Relaxed structures: Co2MnGa

In Co2MnGa, every Co atom was replaced by Ni or Pt. Each began in the structure of Co2MnGa, and the atoms and the lattice relaxed within its symmetry.

Co2MnGa (Fm-3m), spin-polarized, relaxed in RPBE (GPAW):
{"group": "Fm-3m", "cell": {"a": 5.782}, "sites": [["Co", "8c", 0.25, 0.25, 0.25], ["Ga", "4a", 0, 0, 0], ["Mn", "4b", 0, 0, 0.5]]}

Co2MnGa (Fm-3m), spin-polarized, relaxed in PBE (CP2K):
{"group": "Fm-3m", "cell": {"a": 5.743}, "sites": [["Co", "8c", 0.25, 0.25, 0.25], ["Ga", "4a", 0, 0, 0], ["Mn", "4b", 0, 0, 0.5]]}

Ni2MnGa (Fm-3m), spin-polarized, unstable to distortion according to a learned potential, relaxed in RPBE (GPAW):
{"group": "Fm-3m", "cell": {"a": 5.867}, "sites": [["Ga", "4a", 0, 0, 0], ["Mn", "4b", 0, 0, 0.5], ["Ni", "8c", 0.25, 0.25, 0.25]]}

Pt2MnGa (Fm-3m), spin-polarized, unstable to distortion according to a learned potential, relaxed in RPBE (GPAW):
{"group": "Fm-3m", "cell": {"a": 6.272}, "sites": [["Ga", "4a", 0, 0, 0], ["Mn", "4b", 0, 0, 0.5], ["Pt", "8c", 0.25, 0.25, 0.25]]}

Pt2MnGa (Fm-3m), spin-polarized, unstable to distortion according to a learned potential, relaxed in PBE (CP2K):
{"group": "Fm-3m", "cell": {"a": 6.239}, "sites": [["Ga", "4a", 0, 0, 0], ["Mn", "4b", 0, 0, 0.5], ["Pt", "8c", 0.25, 0.25, 0.25]]}

Pt2MnGa (Fm-3m), held on the lattice of Co2MnGa, spin-polarized, relaxed in RPBE (GPAW):
{"group": "Fm-3m", "cell": {"a": 5.782}, "sites": [["Ga", "4a", 0, 0, 0], ["Mn", "4b", 0, 0, 0.5], ["Pt", "8c", 0.25, 0.25, 0.25]]}
